Computed properties of CoPd3Ni2Si3 (I-4m2)

This crystal was built from CoPt3Ni2Si3 (I-4m2; itself made from NiSi2 by substitution) by replacing Pt by Pd.

Structure relaxed by r2SCAN in the program VASP. Relaxed separately: PBEsol (VASP) and the machine-learned potential SevenNet-l3i5.

Computing times, on virtual CPUs of a shared Intel Xeon server
Method | k-points | One run
r2SCAN (VASP) | 8×8×8 | not given
r2SCAN (GPAW) | 8×8×8 | 63 min on 8 CPUs
PBEsol (VASP) | 8×8×8 | not given
TPSS (VASP) | 8×8×8 | not given
SevenNet-l3i5 | n/a | under 1 s on 1 CPU
One run is the wall time to compute the 9-atom cell from scratch, at fixed geometry with those k-points, plus any analysis of its bands, orbitals and charges, which differs between methods.

A machine-learned potential finds that this structure, once disturbed, distorts and gains at least 91 meV per atom. The properties listed below are for a state with no moment on Co or Ni. The density of states is a broadened average over interpolated bands, and can be 20% or more from the value at the Fermi level itself.

Property | r2SCAN | PBEsol | SevenNet-l3i5
Formation energy (eV/atom) | −0.089 | −0.175 | −0.133
Volume per atom (Å³) | 14.21 | 14.01 | 14.38
Density of states at E_F (states/eV per atom) | 0.63 | 0.66 | n/a

It has no band gap in r2SCAN, and the states at the Fermi level are mainly Co d, Pd d and Ni d.

At 0 K, SevenNet-l3i5 finds it unstable, with imaginary vibration at the zone centre (down to 46i cm⁻¹).

The crystal is tetragonal (I-4m2). Its primitive cell in POSCAR format:
CoPd3Ni2Si3
1.0
0 -3.9259 0
-3.9259 0 0
1.963 -1.963 -8.2988
Si Co Ni Pd
3 1 2 3
Direct
0.25 0.25 0.5
0.5819 0.9181 0.8361
0.9181 0.5819 0.1639
0 0 0
0.3341 0.6659 0.3319
0.6659 0.3341 0.6681
0.4164 0.0836 0.1672
0.75 0.75 0.5
0.0836 0.4164 0.8328